Relaxed structures: NbWO4

In NbWO4, every W atom was replaced by Si or Ti. Each began in the structure of NbWO4, and the atoms and the lattice relaxed within its symmetry.

NbWO4 (I-4m2), unstable to distortion according to a learned potential, relaxed in LDA (VASP):
{"group": "I-4m2", "cell": {"a": 3.956, "c": 8.371}, "sites": [["Nb", "2c", 0, 0.5, 0.25], ["O", "4e", 0, 0, 0.2499], ["O", "4f", 0, 0.5, 0.5038], ["W", "2a", 0, 0, 0]]}

TiNbO4 (I-4m2), relaxed in LDA (VASP):
{"group": "I-4m2", "cell": {"a": 3.888, "c": 9.361}, "sites": [["Nb", "2c", 0, 0.5, 0.25], ["O", "4e", 0, 0, 0.2126], ["O", "4f", 0, 0.5, 0.0358], ["Ti", "2a", 0, 0, 0]]}

TiNbO4 (I-4m2), held on the lattice of NbWO4, relaxed in LDA (VASP):
{"group": "I-4m2", "cell": {"a": 3.956, "c": 8.371}, "sites": [["Nb", "2c", 0, 0.5, 0.25], ["O", "4e", 0, 0, 0.2359], ["O", "4f", 0, 0.5, 0.0118], ["Ti", "2a", 0, 0, 0]]}
